Trigonal Sr3CoVO6 from first principles

The starting structure is that of Sr3Co2O6 (R-3c), with the Co on one of its sites replaced by V.

Method
VASP relaxed the atoms and the lattice in PBE+U, with PBE PAW potentials (O, V_pv, Co, Sr_sv), a 520 eV cutoff, Gaussian smearing of 0.05 eV, U = 3.25 eV on V d, U = 3.32 eV on Co d and 4×4×4 k-points along the computed cell's own vectors. r2SCAN was run once at that geometry, with no U, from the same starting spins. The spins are collinear and spin–orbit coupling is left out, so no moment has an orbital part. An atom's moment is the part within a sphere round it, so the atoms' moments needn't add up to the cell's. In a test, such moments on V to Ni lay typically 0.2 to 0.4 μB from measured ordered moments. In a test, a search of spin orders like the one below ended with antiparallel spins for three in four known antiferromagnets, and with parallel ones for seven in eight ferromagnets.

Computing times, on virtual CPUs of a shared Intel Xeon server
Method | k-points | Work | Runs | Total CPU time
PBE+U (VASP) | 4×4×4 | 1 cell of 22 atoms, relaxed | 17 | 17 h
r2SCAN (VASP) | 4×4×4 | 1 cell of 22 atoms, fixed geometry | 1 | 6.3 h
A total includes any relaxation, mostly from another method's geometry, and further runs for band edges, spin states, other properties or references, whose cells and meshes can differ.

The PBE+U formation energy is against the pure elements, each relaxed by the same method but with no U on V or Co. It includes the fitted corrections of Wang et al. (2021) that the Materials Project uses: −0.687 eV for each O, −1.700 eV for each V and −1.638 eV for each Co. In a test on known compounds, such values lay typically 0.05 eV per atom from measured enthalpies, and over 0.18 in one case of ten. It doesn't show whether the crystal is stable against other compounds.

Structure
The crystal is trigonal, R-3c (No. 167, hexagonal axes), with a = 9.792 Å, c = 10.943 Å. These and the sites are of the conventional cell, and the computed one has 22 atoms.

Element | Site | Position | Spin moment in PBE+U (μB) | Spin moment in r2SCAN (μB)
O | 36f | 0.1749, 0.1450, 0.1077 | 0.04 | 0.02
V | 6b | 0, 0, 0 | −0.94 | 0.51
Co | 6a | 0, 0, 1/4 | 2.68 | 2.36
Sr | 18e | 0, 0.6406, 1/4 | 0.00 | 0.00

Results
Property | Method and value
Net spin moment of the 22-atom cell | PBE+U gives 4.00 μB, r2SCAN gives 6.14 μB
Formation energy | PBE+U gives −2.662 eV/atom
Volume | PBE+U gives 13.77 Å³ per atom

In PBE+U the state given has antiparallel spins that don't cancel, and a gap at the computed k-points. Its spins started with sizes of 3 μB on V and 0.6 μB on Co. The crystal was first relaxed from a start with parallel spins, and two other patterns of signs were then tried at that geometry. The first state is the one given. The nearest other had antiparallel spins that don't cancel, with a net moment of 1.34 μB for this cell, and lay 350 meV per atom of Co or V above it. An order that wasn't tried may lie lower. The relaxation kept the symmetry of the atoms and their starting spins. Any distortions of under 0.02 Å were then averaged out. r2SCAN reached another spin state than PBE+U did.